Relaxed structures: MgZr2N

In MgZr2N, every Zr atom was replaced by Ti or Hf. Each began in the structure of MgZr2N, and the atoms and the lattice relaxed within its symmetry.

MgTi2N (C2/m), relaxed in PBEsol (VASP):
{"group": "C2/m", "cell": {"a": 5.201, "b": 3.072, "c": 7.52, "beta": 106.56}, "sites": [["Mg", "2a", 0, 0, 0], ["N", "2d", 0, 0.5, 0.5], ["Ti", "4i", 0.228, 0, 0.65]]}

MgTi2N (C2/m), relaxed in MS0 (VASP):
{"group": "C2/m", "cell": {"a": 5.257, "b": 3.066, "c": 7.51, "beta": 104.95}, "sites": [["Mg", "2a", 0, 0, 0], ["N", "2d", 0, 0.5, 0.5], ["Ti", "4i", 0.2243, 0, 0.6544]]}

MgHf2N (C2/m), relaxed in MS0 (VASP):
{"group": "C2/m", "cell": {"a": 5.555, "b": 3.209, "c": 7.84, "beta": 103.7}, "sites": [["Hf", "4i", 0.2208, 0, 0.6615], ["Mg", "2a", 0, 0, 0], ["N", "2d", 0, 0.5, 0.5]]}

MgTi2N (C2/m), held on the lattice of MgZr2N, relaxed in r2SCAN (VASP):
{"group": "C2/m", "cell": {"a": 5.64, "b": 3.307, "c": 8.004, "beta": 105.5}, "sites": [["Mg", "2a", 0, 0, 0], ["N", "2d", 0, 0.5, 0.5], ["Ti", "4i", 0.2182, 0, 0.6335]]}

MgTi2N (C2/m), held on the lattice of MgZr2N, relaxed in PBEsol (VASP):
{"group": "C2/m", "cell": {"a": 5.592, "b": 3.281, "c": 7.967, "beta": 105.65}, "sites": [["Mg", "2a", 0, 0, 0], ["N", "2d", 0, 0.5, 0.5], ["Ti", "4i", 0.2175, 0, 0.6314]]}
